Crystal record: TaNbGeSe (P1)

TaNbGeSe was derived from Nb2GeSe (Imm2; itself made from NbP by substitution) by replacing 50% of the Nb by Ta in an ordered pattern.

Structure relaxed by PBE in the program GPAW. Relaxed separately: the machine-learned potential PET-MAD-S 1.6.

Computing times, on virtual CPUs of a shared server
Method | k-points | One run
PBE (GPAW) | 9×8×9 | 3.3 min on 8 CPUs
r2SCAN (VASP) | 9×8×9 | not given
PET-MAD-S 1.6 | n/a | under 1 s on 1 CPU
One run is the wall time to compute the 8-atom cell from scratch, at fixed geometry with those k-points, plus any analysis of its bands, orbitals and charges, which differs between methods.

data_TaNbGeSe
_symmetry_space_group_name_H-M 'P1'
_symmetry_Int_Tables_number 1
_cell_length_a 4.939
_cell_length_b 4.939
_cell_length_c 6.331
_cell_angle_alpha 89.23
_cell_angle_beta 67.06
_cell_angle_gamma 88.06
loop_
_atom_site_label
_atom_site_fract_x
_atom_site_fract_y
_atom_site_fract_z
Ge1 0.5824 0.2488 0.3363
Ge2 0.0812 0.7513 0.3362
Se1 0.0808 0.0002 0.8355
Se2 0.5837 0.4997 0.8356
Nb1 0.497 0.0006 0.0034
Ta1 0.9995 0.4991 0.004
Ta2 0.0049 0.2509 0.4923
Nb2 0.5009 0.7492 0.4957

Property | PBE | PET-MAD-S 1.6
Formation energy (eV/atom) | −0.430 | −0.502
Volume per atom (Å³) | 17.77 | 17.54
Bulk modulus (GPa) | n/a | 160

It has no band gap in PBE.

At 0 K, PET-MAD-S 1.6 finds no imaginary vibration in a supercell of 64 atoms.